Relaxed structures: SnS2

In SnS2, every Sn atom was replaced by Ti, Zr or W. Each began in the structure of SnS2, and the atoms and the lattice relaxed within its symmetry.

ZrS2 (Fd-3m), relaxed in PBEsol (VASP):
{"group": "Fd-3m", "origin": 2, "cell": {"a": 10.295}, "sites": [["S", "32e", 0.0022, 0.0022, 0.2478], ["Zr", "16c", 0, 0, 0]]}

TiS2 (Fd-3m), held on the lattice of SnS2, relaxed in PBEsol (VASP):
{"group": "Fd-3m", "origin": 2, "cell": {"a": 10.355}, "sites": [["S", "32e", 0.0115, 0.0115, 0.7385], ["Ti", "16d", 0, 0, 0.5]]}
